Relaxed structures from a DFT study of interstitial F in HfZrO4 (Cmmm)

They can include metastable forms and reference structures, such as a clean host or a free molecule. Learned potentials proposed many of the starting structures, and made any amorphous part.

A periodic cell (FHf12O48Zr12, charge -1), relaxed in r2SCAN:
73
Lattice="6.855 -6.8707 0 -6.855 -6.8707 0 0 0 -9.7154" pbc="T T T"
O -1.376 -10.373 -9.659
Hf -3.472 -10.259 -9.705
O 1.315 -10.251 -9.696
Hf 3.394 -10.259 -9.681
O -2.059 -6.862 -9.659
Hf 0.047 -6.928 -9.666
O 2.137 -6.898 -9.653
O 4.839 -6.851 -9.686
O -1.363 -3.421 -9.692
O 0.62 -12.489 -8.23
O -3.422 -8.957 -8.085
O 3.41 -8.947 -8.09
O 0.04 -8.241 -8.077
Zr -3.525 -6.818 -8.086
O 0.012 -5.556 -8.08
O -3.422 -4.725 -8.068
O 3.18 -4.701 -8.125
Zr -0.001 -3.446 -8.083
O -0.051 -1.311 -8.096
Zr -0.041 -10.466 -8.048
Zr 3.565 -6.78 -8.018
F -1.487 -12.249 -7.389
Hf -3.416 -10.272 -6.47
O 1.337 -10.332 -6.456
Hf 3.424 -10.237 -6.456
O -2.093 -6.879 -6.492
Hf 0.005 -6.907 -6.48
O 2.1 -6.841 -6.472
Hf 6.789 -6.806 -6.525
O -1.35 -3.425 -6.459
O 1.342 -3.386 -6.462
O -1.336 -10.058 -6.399
O -4.791 -6.933 -6.415
O 4.731 -7.296 -6.302
O -0.034 -12.388 -4.885
Zr -3.435 -6.876 -4.864
O 0.019 -5.534 -4.861
O -3.424 -4.762 -4.865
O 3.462 -4.78 -4.894
Zr 0.013 -3.399 -4.854
O 0.049 -1.292 -4.865
Zr 0.014 -10.253 -4.826
O -3.464 -9.001 -4.821
O 3.293 -9.025 -4.765
O 0.078 -8.16 -4.806
Zr 3.392 -6.918 -4.805
Hf 0.025 -13.714 -3.269
O -2.043 -6.861 -3.263
O -1.351 -10.321 -3.229
O 1.329 -10.338 -3.176
O 2.089 -6.856 -3.152
O 4.784 -6.858 -3.217
O -4.746 -6.832 -3.216
Hf 0.028 -6.813 -3.215
Hf -3.447 -3.498 -3.206
O 1.338 -3.472 -3.219
Hf 3.423 -3.484 -3.234
O -1.364 -3.444 -3.246
O -3.37 -9.001 -1.661
O 0.009 -1.33 -1.675
O 0.024 -12.42 -1.606
Zr -0.026 -10.307 -1.58
O 3.448 -8.993 -1.615
O -0.03 -8.191 -1.61
Zr -3.317 -6.889 -1.615
Zr 3.462 -6.874 -1.555
O 0.009 -5.545 -1.566
O -3.432 -4.775 -1.558
O 3.415 -4.761 -1.581
Zr -0.043 -3.437 -1.611
O -4.701 -7.069 -0.093
Hf -6.757 -6.916 -0.037
O 1.309 -3.348 -0.018

A periodic cell (FHf12O48Zr12, charge +1), relaxed in r2SCAN:
73
Lattice="6.855 -6.8707 0 -6.855 -6.8707 0 0 0 -9.7154" pbc="T T T"
O -0.021 -12.399 -8.168
Zr 0.057 -10.299 -8.181
O 3.439 -8.985 -8.168
O -0.022 -8.2 -8.167
Zr -3.484 -6.869 -8.163
Zr 3.37 -6.859 -8.163
O -0.008 -5.521 -8.151
O -3.416 -4.744 -8.169
Zr -0.114 -3.429 -8.247
O -0.009 -1.337 -8.15
O -3.46 -8.988 -8.143
O 3.396 -4.741 -8.143
O -2.128 -6.891 -6.56
O 4.728 -6.837 -6.56
Hf -3.253 -10.3 -6.546
O -1.283 -10.3 -6.547
O 1.376 -10.3 -6.542
O -4.816 -6.858 -6.532
Hf -0.05 -6.882 -6.544
O 2.038 -6.87 -6.532
Hf 6.805 -6.844 -6.544
Hf -3.42 -3.429 -6.544
O -1.309 -3.431 -6.53
F 1.376 -3.43 -6.519
O -3.402 -8.99 -4.956
O -0.116 -5.549 -4.974
O 3.457 -4.74 -4.956
O -0.115 -1.308 -4.975
O -0.014 -12.404 -4.911
Zr 0.07 -10.3 -4.913
O 3.435 -8.981 -4.921
O -0.014 -8.195 -4.912
Zr -3.461 -6.868 -4.929
Zr 3.394 -6.861 -4.929
O -3.422 -4.747 -4.92
Zr -0.119 -3.427 -4.86
Hf -3.365 -10.3 -3.311
O -1.347 -10.3 -3.329
O 1.345 -10.3 -3.278
Hf 3.4 -10.3 -3.296
O -4.815 -6.9 -3.304
O -2.122 -6.881 -3.312
Hf -0.048 -6.851 -3.304
Hf 6.807 -6.878 -3.303
O 2.04 -6.83 -3.305
O 4.733 -6.847 -3.311
O 1.345 -4.172 -3.327
O -1.34 -3.428 -3.29
O 1.347 -2.684 -3.313
O -0.028 -12.409 -1.696
Zr -0.047 -10.3 -1.68
O -3.39 -8.989 -1.671
O 3.428 -8.976 -1.688
O -0.029 -8.191 -1.696
Zr -3.449 -6.873 -1.683
Zr 3.405 -6.856 -1.683
O -3.426 -4.753 -1.688
O 3.459 -4.738 -1.673
Zr 0.053 -3.431 -1.675
O -0.123 -5.555 -1.649
O -0.124 -1.304 -1.649
Hf -3.413 -10.3 -0.056
O 1.346 -10.3 -0.096
Hf 3.396 -10.3 -0.08
O -4.814 -6.872 -0.081
Hf -0.045 -6.874 -0.07
O 2.041 -6.857 -0.08
Hf 6.809 -6.856 -0.07
O -1.342 -3.429 -0.106
O 1.332 -3.429 -0.063
O -1.342 -10.3 -0.039
O -2.124 -6.887 -0.045
O 4.73 -6.84 -0.046

A periodic cell (FHf12O48Zr12, charge +1), relaxed in HSE06:
73
Lattice="6.855 -6.8707 0 -6.855 -6.8707 0 0 0 -9.7154" pbc="T T T"
O 1.359 -10.352 -9.653
Hf -3.392 -10.293 -9.672
O -1.292 -10.318 -9.677
O -4.704 -6.853 -9.673
O -2.018 -6.878 -9.669
Hf 0.067 -6.915 -9.65
O 2.169 -6.88 -9.676
O 4.85 -6.873 -9.693
Hf -3.398 -3.44 -9.668
O -1.285 -3.412 -9.705
O 1.365 -3.433 -9.667
Hf 0.083 -13.625 -9.588
O -3.378 -8.963 -8.056
Zr -3.366 -6.87 -8.051
Zr 3.527 -6.869 -8.073
O 0.044 -5.533 -8.073
O 3.485 -4.765 -8.055
Zr 0.025 -3.418 -8.055
O 0.049 -1.308 -8.075
O 0.046 -12.401 -8.023
Zr 0.025 -10.273 -8.044
O 3.483 -8.973 -8.049
O 0.052 -8.191 -8.033
O -3.37 -4.774 -8.041
O 2.146 -6.839 -6.466
Hf -3.399 -10.297 -6.434
O -1.293 -10.309 -6.418
O 1.374 -10.298 -6.448
Hf -6.787 -6.913 -6.428
O -4.699 -6.882 -6.438
O -2.031 -6.856 -6.426
O 4.818 -6.873 -6.415
Hf 0.037 -6.814 -6.438
Hf -3.388 -3.447 -6.43
O -1.288 -3.424 -6.419
O 1.359 -3.402 -6.445
O 0.153 -12.403 -4.851
Zr 3.399 -6.878 -4.881
Zr 0.058 -10.282 -4.822
O -3.376 -8.966 -4.805
O 3.432 -8.972 -4.832
O 0.078 -8.191 -4.839
Zr -3.361 -6.863 -4.818
O 0.069 -5.537 -4.793
O -3.375 -4.76 -4.795
O 3.373 -4.74 -4.844
Zr 0.049 -3.423 -4.806
O 0.077 -1.307 -4.801
O 4.825 -6.222 -3.361
Hf -6.719 -6.764 -3.268
Hf -3.386 -10.311 -3.197
O -1.285 -10.317 -3.204
O 1.373 -10.327 -3.191
O -4.701 -6.874 -3.179
O -2.019 -6.881 -3.197
Hf 0.064 -6.925 -3.214
O 2.169 -6.907 -3.195
Hf -3.384 -3.403 -3.175
O -1.277 -3.425 -3.162
O 1.367 -3.409 -3.174
O 5.006 -7.59 -2.891
O 0.06 -12.45 -1.575
Zr 0.046 -10.308 -1.573
O -3.37 -8.969 -1.58
O 0.055 -8.22 -1.571
Zr -3.334 -6.869 -1.566
Zr 3.471 -6.854 -1.563
O 0.076 -5.589 -1.577
O -3.357 -4.77 -1.583
Zr 0.06 -3.602 -1.567
O 3.351 -8.998 -1.525
O 3.402 -4.753 -1.548
F 0.238 -1.366 -1.513

A periodic cell (FHf12O48Zr12, net moment 1 μB), relaxed in HSE06:
73
Lattice="6.855 -6.8707 0 -6.855 -6.8707 0 0 0 -9.7154" pbc="T T T"
Hf -3.397 -10.267 -9.676
O -1.287 -10.313 -9.689
O -4.701 -6.876 -9.664
O -2.014 -6.887 -9.69
Hf 0.095 -6.914 -9.653
O 2.18 -6.893 -9.669
O 4.865 -6.88 -9.702
Hf -3.393 -3.45 -9.672
O 1.354 -3.383 -9.654
Hf 0.089 -13.62 -9.583
O 1.361 -10.357 -9.633
O -3.364 -8.949 -8.058
O 0.058 -5.53 -8.069
O 3.495 -4.757 -8.055
Zr -0.006 -3.414 -8.058
O 0.035 -1.305 -8.076
O 0.05 -12.399 -8.018
Zr 0.001 -10.273 -8.04
O 3.51 -8.984 -8.049
O 0.056 -8.193 -8.032
Zr -3.301 -6.863 -8.048
Zr 3.491 -6.865 -8.046
O -3.355 -4.782 -8.047
O 1.372 -10.32 -6.463
O 1.352 -3.362 -6.476
Hf -3.4 -10.27 -6.435
O -1.292 -10.301 -6.405
Hf -6.763 -6.921 -6.425
O -4.687 -6.889 -6.446
O -2.018 -6.868 -6.406
O 2.179 -6.871 -6.431
O 4.848 -6.875 -6.403
Hf 0.09 -6.817 -6.426
Hf -3.382 -3.455 -6.421
O -1.282 -3.43 -6.403
O 0.102 -12.402 -4.854
O 3.379 -8.995 -4.862
O 3.267 -4.745 -4.931
Zr 0.096 -10.273 -4.824
O -3.369 -9 -4.77
O 0.085 -8.19 -4.835
Zr -3.403 -6.894 -4.787
Zr 3.552 -6.873 -4.771
O 0.081 -5.535 -4.795
O -3.376 -4.768 -4.786
Zr 0.105 -3.422 -4.805
O 0.095 -1.311 -4.801
Hf -0.069 -13.618 -3.266
O 4.738 -5.844 -3.276
O -1.246 -10.255 -3.198
O 1.393 -10.324 -3.194
O -4.769 -6.87 -3.179
O -2.032 -6.879 -3.194
Hf 0.069 -6.918 -3.212
O 2.162 -6.892 -3.19
Hf 3.539 -3.604 -3.201
O -1.247 -3.454 -3.172
Hf -3.342 -3.38 -3.183
O 1.398 -3.442 -3.171
O 4.879 -7.765 -3.087
O 0.068 -12.439 -1.565
Zr 0.088 -10.299 -1.571
O -3.363 -9.002 -1.618
O 0.08 -8.215 -1.569
Zr -3.391 -6.897 -1.595
Zr 3.558 -6.867 -1.611
O 0.081 -5.586 -1.571
O -3.362 -4.772 -1.591
Zr 0.095 -3.602 -1.575
O 3.328 -9.005 -1.506
O 3.313 -4.761 -1.467
F 0.155 -1.344 -1.54
O -1.284 -3.422 -0.006

A periodic cell (FHf12O48Zr12, charge -1), relaxed in HSE06:
73
Lattice="6.855 -6.8707 0 -6.855 -6.8707 0 0 0 -9.7154" pbc="T T T"
O -1.312 -10.261 -9.693
Hf -3.404 -3.5 -9.71
O -1.303 -3.51 -9.654
O -0.007 -12.415 -8.097
Zr 0.054 -10.308 -8.097
O -3.445 -8.985 -8.099
O 3.401 -9.01 -8.096
O 0.011 -8.211 -8.098
Zr -3.481 -6.906 -8.097
Zr 3.423 -6.895 -8.093
O 0.03 -5.571 -8.096
O -3.419 -4.832 -8.094
O 3.399 -4.773 -8.098
Zr 0.066 -3.462 -8.098
O -0.009 -1.34 -8.098
Hf -3.407 -10.302 -6.468
O -1.311 -10.257 -6.501
O 1.344 -10.324 -6.453
O -4.784 -6.889 -6.461
O -2.114 -6.927 -6.477
Hf -0.027 -6.889 -6.477
O 2.067 -6.889 -6.458
O 4.73 -6.861 -6.479
Hf 6.808 -6.878 -6.474
Hf -3.402 -3.498 -6.477
O -1.303 -3.499 -6.534
O 1.347 -3.436 -6.443
O 3.651 -9.012 -5.016
O 3.559 -4.789 -4.952
O -0.035 -12.419 -4.872
O -0.084 -5.528 -4.904
Zr -0.055 -3.421 -4.867
O -0.034 -1.326 -4.86
Zr -0.036 -10.314 -4.845
O -3.443 -9.018 -4.814
O 0.074 -8.181 -4.813
Zr -3.429 -6.9 -4.837
Zr 3.348 -6.914 -4.822
O -3.435 -4.774 -4.822
O 1.29 -10.464 -3.239
O -1.367 -10.325 -3.242
Hf 3.384 -10.207 -3.235
F 2.397 -8.279 -3.215
O -4.781 -6.894 -3.238
O -2.068 -6.862 -3.241
O 4.738 -6.887 -3.242
Hf 6.831 -6.856 -3.241
Hf 0.06 -6.773 -3.241
O 2.089 -6.097 -3.248
Hf 3.339 -3.628 -3.242
O -1.361 -3.443 -3.242
O 1.281 -3.415 -3.236
O -3.438 -9.02 -1.666
O 0.061 -8.181 -1.665
O -3.436 -4.775 -1.655
O -0.037 -12.42 -1.608
Zr -0.044 -10.312 -1.637
Zr -3.425 -6.902 -1.643
Zr 3.36 -6.917 -1.649
O -0.081 -5.528 -1.577
Zr -0.067 -3.419 -1.61
O -0.037 -1.325 -1.619
O 3.685 -9.021 -1.455
O 3.557 -4.792 -1.531
Hf -3.411 -10.304 -0.011
O 1.343 -10.32 -0.029
O -4.783 -6.888 -0.019
O -2.113 -6.924 0
Hf -0.026 -6.888 -0.003
O 2.069 -6.896 -0.025
O 4.729 -6.859 0
Hf 6.812 -6.876 -0.003
O 1.346 -3.434 -0.038

A periodic cell (FHf12O48Zr12, net moment 1 μB), relaxed in HSE06:
73
Lattice="6.855 -6.8707 0 -6.855 -6.8707 0 0 0 -9.7154" pbc="T T T"
O -1.311 -3.534 -9.691
Hf -3.402 -3.558 -9.624
O 0.006 -12.416 -8.106
Zr 0.005 -10.315 -8.133
O -3.429 -8.977 -8.135
O 3.424 -8.992 -8.114
O -0.021 -8.209 -8.129
Zr -3.461 -6.904 -8.101
Zr 3.408 -6.873 -8.132
O 0.008 -5.556 -8.1
O 3.395 -4.761 -8.111
Zr 0.036 -3.451 -8.105
O -0.021 -1.34 -8.141
O -3.416 -4.785 -8.029
Hf -3.422 -10.287 -6.501
O -1.342 -10.292 -6.538
O 1.333 -10.302 -6.497
O -4.784 -6.878 -6.482
O -2.114 -6.903 -6.491
Hf -0.019 -6.899 -6.495
O 2.075 -6.873 -6.5
O 4.734 -6.886 -6.522
O -1.334 -3.407 -6.499
O 1.342 -3.429 -6.479
Hf -0.033 -0.032 -6.503
Hf 3.426 -10.254 -6.445
O -0.087 -12.44 -4.912
Zr -0.028 -10.33 -4.891
O -3.43 -8.961 -4.869
Zr -3.44 -6.855 -4.87
Zr 3.4 -6.822 -4.886
O -0.06 -5.542 -4.912
O 3.481 -4.733 -4.901
Zr -0.015 -3.439 -4.872
O -0.019 -1.336 -4.864
O 3.402 -8.951 -4.836
O 0.02 -8.208 -4.845
O -3.409 -4.732 -4.846
O 1.288 -10.56 -3.35
Hf -3.429 -10.295 -3.263
O -4.784 -6.865 -3.259
O 4.727 -6.889 -3.256
O -2.12 -6.828 -3.252
Hf -0.014 -6.831 -3.263
Hf 6.83 -6.849 -3.262
O 2.067 -6.61 -3.322
O -1.34 -3.484 -3.27
O 1.329 -3.442 -3.253
O -1.34 -10.29 -3.247
Hf 3.421 -10.302 -3.24
F 2.307 -8.753 -2.199
Zr 0.055 -10.287 -1.675
O -0.113 -8.18 -1.651
Zr 3.39 -6.846 -1.657
O -0.028 -12.404 -1.636
O -3.439 -8.971 -1.636
Zr -3.453 -6.872 -1.636
O -0.009 -5.532 -1.623
O 3.435 -4.77 -1.64
O -3.481 -4.737 -1.624
Zr -0.004 -3.429 -1.633
O -0.016 -1.325 -1.637
O 4.106 -8.984 -1.397
Hf -3.402 -10.325 -0.027
O -1.313 -10.322 -0.043
O 1.37 -10.297 -0.024
Hf -0.036 -6.872 -0.023
O 2.072 -6.909 -0.044
Hf 6.82 -6.852 -0.025
O -4.781 -6.845 -0.013
O -2.128 -6.83 -0.007
O 4.735 -6.77 -0.014
O 1.347 -3.433 -0.03

A periodic cell (FHf12O48Zr12, charge +1), relaxed in DD-RSH-CAM:
73
Lattice="6.855 -6.8707 0 -6.855 -6.8707 0 0 0 -9.7154" pbc="T T T"
Hf -3.386 -10.293 -9.67
O -1.281 -10.314 -9.674
O 1.356 -10.343 -9.653
O -4.701 -6.854 -9.674
O -2.029 -6.875 -9.671
Hf 0.061 -6.914 -9.652
O 2.171 -6.88 -9.68
O 4.841 -6.867 -9.686
Hf -3.396 -3.441 -9.669
O -1.278 -3.418 -9.702
O 1.365 -3.435 -9.669
Hf 0.079 -13.631 -9.591
O -3.381 -8.965 -8.055
O 3.486 -8.975 -8.051
Zr 3.52 -6.868 -8.072
O 0.044 -5.539 -8.072
O 3.483 -4.76 -8.053
Zr 0.033 -3.421 -8.058
O 0.051 -1.307 -8.068
O 0.051 -12.404 -8.027
Zr 0.032 -10.273 -8.037
O 0.05 -8.189 -8.038
Zr -3.373 -6.869 -8.05
O -3.372 -4.77 -8.041
O 2.144 -6.843 -6.467
Hf -3.396 -10.295 -6.431
O -1.288 -10.306 -6.42
O 1.375 -10.294 -6.444
Hf -6.791 -6.909 -6.424
O -4.698 -6.882 -6.435
O -2.041 -6.86 -6.426
O 4.811 -6.874 -6.422
Hf 0.031 -6.82 -6.439
Hf -3.382 -3.444 -6.429
O -1.277 -3.427 -6.421
O 1.355 -3.408 -6.441
Zr 3.392 -6.88 -4.89
O 0.143 -12.402 -4.848
Zr 0.059 -10.28 -4.827
O -3.378 -8.966 -4.804
O 3.447 -8.974 -4.829
O 0.072 -8.189 -4.836
Zr -3.364 -6.861 -4.815
O 0.066 -5.543 -4.797
O -3.374 -4.757 -4.797
O 3.387 -4.741 -4.843
Zr 0.05 -3.426 -4.802
O 0.068 -1.308 -4.802
O 4.821 -6.247 -3.369
Hf -6.726 -6.764 -3.267
Hf -3.382 -10.309 -3.2
O -1.278 -10.315 -3.205
O 1.369 -10.32 -3.195
O -4.702 -6.872 -3.181
O -2.027 -6.878 -3.198
Hf 0.059 -6.923 -3.215
O 2.171 -6.905 -3.197
Hf -3.383 -3.406 -3.177
O -1.272 -3.431 -3.162
O 1.367 -3.418 -3.175
O 5.011 -7.576 -2.868
O 0.059 -12.453 -1.574
Zr 0.05 -10.306 -1.575
O -3.369 -8.972 -1.581
O 0.055 -8.217 -1.573
Zr -3.339 -6.87 -1.571
Zr 3.468 -6.851 -1.562
O 0.074 -5.59 -1.577
O -3.361 -4.768 -1.582
Zr 0.063 -3.605 -1.568
O 3.366 -9.001 -1.528
O 3.419 -4.745 -1.55
F 0.227 -1.358 -1.511

A periodic cell (FHf12O48Zr12, net moment 1 μB), relaxed in DD-RSH-CAM:
73
Lattice="6.855 -6.8707 0 -6.855 -6.8707 0 0 0 -9.7154" pbc="T T T"
Hf -3.394 -10.271 -9.676
O -1.281 -10.31 -9.684
O -4.701 -6.875 -9.667
O -2.021 -6.887 -9.686
Hf 0.092 -6.912 -9.651
O 2.183 -6.89 -9.668
O 4.859 -6.878 -9.702
Hf -3.39 -3.45 -9.672
O 1.352 -3.391 -9.659
Hf 0.086 -13.625 -9.588
O 1.36 -10.351 -9.639
O -3.367 -8.95 -8.059
O 0.059 -5.533 -8.066
O 3.493 -4.755 -8.055
Zr 0.002 -3.414 -8.057
O 0.037 -1.302 -8.074
O 0.051 -12.404 -8.025
Zr 0.01 -10.275 -8.042
O 3.507 -8.985 -8.049
O 0.057 -8.193 -8.034
Zr -3.309 -6.863 -8.048
Zr 3.491 -6.865 -8.046
O -3.358 -4.779 -8.046
O 1.369 -10.316 -6.457
O 1.349 -3.366 -6.47
Hf -3.398 -10.271 -6.436
O -1.284 -10.298 -6.411
Hf -6.766 -6.917 -6.424
O -4.686 -6.888 -6.443
O -2.025 -6.869 -6.411
O 2.182 -6.869 -6.432
O 4.841 -6.875 -6.402
Hf 0.087 -6.822 -6.428
Hf -3.379 -3.451 -6.421
O -1.276 -3.431 -6.408
O 0.099 -12.403 -4.85
O 3.392 -8.998 -4.857
O 3.28 -4.739 -4.93
Zr 0.091 -10.272 -4.823
O -3.368 -9.001 -4.773
O 0.083 -8.187 -4.832
Zr -3.4 -6.895 -4.789
Zr 3.548 -6.869 -4.771
O 0.08 -5.538 -4.798
O -3.377 -4.767 -4.789
Zr 0.099 -3.421 -4.804
O 0.091 -1.306 -4.803
Hf -0.068 -13.616 -3.265
O 4.732 -5.856 -3.28
O -1.241 -10.259 -3.197
O 1.386 -10.318 -3.194
O -4.76 -6.869 -3.18
O -2.037 -6.879 -3.194
Hf 0.069 -6.915 -3.213
O 2.165 -6.893 -3.19
Hf 3.541 -3.602 -3.201
O -1.245 -3.454 -3.17
O 1.39 -3.452 -3.172
Hf -3.345 -3.388 -3.182
O 4.882 -7.757 -3.08
O 0.066 -12.441 -1.564
Zr 0.083 -10.295 -1.571
O -3.364 -9.004 -1.613
O 0.079 -8.21 -1.569
Zr -3.39 -6.898 -1.594
Zr 3.554 -6.867 -1.611
O 0.08 -5.586 -1.57
O -3.364 -4.772 -1.588
Zr 0.092 -3.604 -1.575
O 3.343 -9.011 -1.508
O 3.326 -4.758 -1.47
F 0.148 -1.339 -1.541
O -1.277 -3.428 0

A periodic cell (FHf12O48Zr12, charge -1), relaxed in DD-RSH-CAM:
73
Lattice="6.855 -6.8707 0 -6.855 -6.8707 0 0 0 -9.7154" pbc="T T T"
O -1.312 -10.269 -9.699
Hf -3.407 -3.498 -9.708
O -1.299 -3.503 -9.662
O -0.01 -12.416 -8.097
Zr 0.044 -10.306 -8.098
O -3.445 -8.985 -8.099
O 3.408 -9.011 -8.096
O 0.009 -8.207 -8.098
Zr -3.475 -6.906 -8.097
Zr 3.419 -6.895 -8.095
O 0.029 -5.573 -8.097
O -3.42 -4.83 -8.094
O 3.401 -4.773 -8.098
Zr 0.055 -3.461 -8.097
O -0.011 -1.338 -8.098
Hf -3.411 -10.303 -6.471
O -1.311 -10.266 -6.497
O 1.336 -10.324 -6.46
O -4.778 -6.887 -6.464
O -2.114 -6.919 -6.477
Hf -0.024 -6.889 -6.474
O 2.074 -6.892 -6.454
O 4.725 -6.86 -6.481
Hf 6.812 -6.877 -6.479
Hf -3.406 -3.496 -6.481
O -1.302 -3.494 -6.527
O 1.34 -3.437 -6.448
O 3.641 -9.018 -5.018
O -0.035 -12.424 -4.87
O -0.079 -5.53 -4.899
O 3.543 -4.782 -4.944
Zr -0.052 -3.422 -4.867
O -0.031 -1.324 -4.862
Zr -0.031 -10.314 -4.846
O -3.443 -9.016 -4.822
O 0.066 -8.18 -4.816
Zr -3.428 -6.896 -4.842
Zr 3.353 -6.916 -4.816
O -3.436 -4.768 -4.823
O 1.286 -10.452 -3.239
O -1.354 -10.33 -3.24
Hf 3.386 -10.201 -3.235
F 2.422 -8.288 -3.219
O -4.773 -6.892 -3.239
O -2.08 -6.862 -3.24
O 4.74 -6.891 -3.241
Hf 6.834 -6.861 -3.24
Hf 0.058 -6.779 -3.24
O 2.092 -6.125 -3.247
Hf 3.344 -3.612 -3.24
O -1.352 -3.435 -3.241
O 1.282 -3.423 -3.238
O -3.441 -9.017 -1.657
O 0.057 -8.181 -1.663
Zr 3.361 -6.92 -1.657
O -3.437 -4.769 -1.653
O -0.036 -12.424 -1.61
Zr -0.036 -10.313 -1.633
Zr -3.425 -6.898 -1.637
O -0.076 -5.53 -1.581
Zr -0.059 -3.421 -1.611
O -0.033 -1.325 -1.616
O 3.67 -9.024 -1.453
O 3.54 -4.785 -1.539
Hf -3.414 -10.305 -0.01
O 1.337 -10.321 -0.021
O -4.778 -6.887 -0.014
O -2.114 -6.917 -0.001
Hf -0.023 -6.888 -0.006
O 2.074 -6.898 -0.03
O 4.725 -6.859 0
Hf 6.815 -6.876 0
O 1.338 -3.436 -0.03

A periodic cell (FHf12O48Zr12, net moment 1 μB), relaxed in DD-RSH-CAM:
73
Lattice="6.855 -6.8707 0 -6.855 -6.8707 0 0 0 -9.7154" pbc="T T T"
O -1.306 -3.529 -9.692
Hf -3.4 -3.563 -9.622
O 0.004 -12.417 -8.108
Zr 0.003 -10.314 -8.132
O -3.43 -8.98 -8.133
O 3.424 -8.999 -8.113
O -0.021 -8.206 -8.127
Zr -3.459 -6.908 -8.1
Zr 3.411 -6.875 -8.134
O 0.007 -5.557 -8.101
O 3.397 -4.759 -8.113
Zr 0.03 -3.45 -8.106
O -0.019 -1.336 -8.139
O -3.417 -4.785 -8.032
Hf -3.425 -10.291 -6.501
O -1.34 -10.295 -6.536
O 1.327 -10.303 -6.497
O -4.778 -6.879 -6.482
O -2.118 -6.9 -6.49
Hf -0.017 -6.895 -6.495
O 2.082 -6.873 -6.502
O 4.731 -6.883 -6.524
Hf 6.823 -6.9 -6.502
O -1.332 -3.41 -6.496
O 1.334 -3.431 -6.48
Hf 3.424 -10.257 -6.445
O -0.082 -12.443 -4.909
Zr -0.029 -10.331 -4.891
O -3.43 -8.964 -4.87
Zr -3.439 -6.858 -4.87
Zr 3.402 -6.823 -4.887
O -0.057 -5.543 -4.908
O 3.475 -4.732 -4.9
Zr -0.018 -3.438 -4.871
O -0.019 -1.333 -4.866
O 3.403 -8.955 -4.841
O 0.015 -8.206 -4.85
O -3.415 -4.73 -4.844
O 1.28 -10.546 -3.348
Hf -3.43 -10.293 -3.264
O -4.779 -6.865 -3.259
O 4.721 -6.885 -3.255
Hf 6.829 -6.853 -3.26
O -2.125 -6.832 -3.252
Hf -0.013 -6.835 -3.264
O 2.071 -6.618 -3.325
O -1.339 -3.477 -3.267
O 1.323 -3.441 -3.253
O -1.337 -10.29 -3.247
Hf 3.416 -10.3 -3.243
F 2.326 -8.753 -2.207
Zr 0.055 -10.286 -1.673
Zr 3.384 -6.839 -1.66
O -0.023 -12.407 -1.637
O -3.439 -8.973 -1.636
O -0.102 -8.178 -1.649
Zr -3.453 -6.873 -1.636
O -0.008 -5.537 -1.626
O 3.428 -4.765 -1.641
O -3.478 -4.732 -1.624
Zr -0.002 -3.433 -1.633
O -0.017 -1.325 -1.634
O 4.111 -8.979 -1.393
Hf -3.404 -10.323 -0.026
O -1.309 -10.32 -0.042
O 1.367 -10.3 -0.021
Hf -0.035 -6.873 -0.022
O 2.077 -6.905 -0.043
Hf 6.82 -6.852 -0.025
O -4.775 -6.846 -0.012
O -2.132 -6.833 -0.008
O 4.73 -6.774 -0.017
O 1.341 -3.435 -0.028
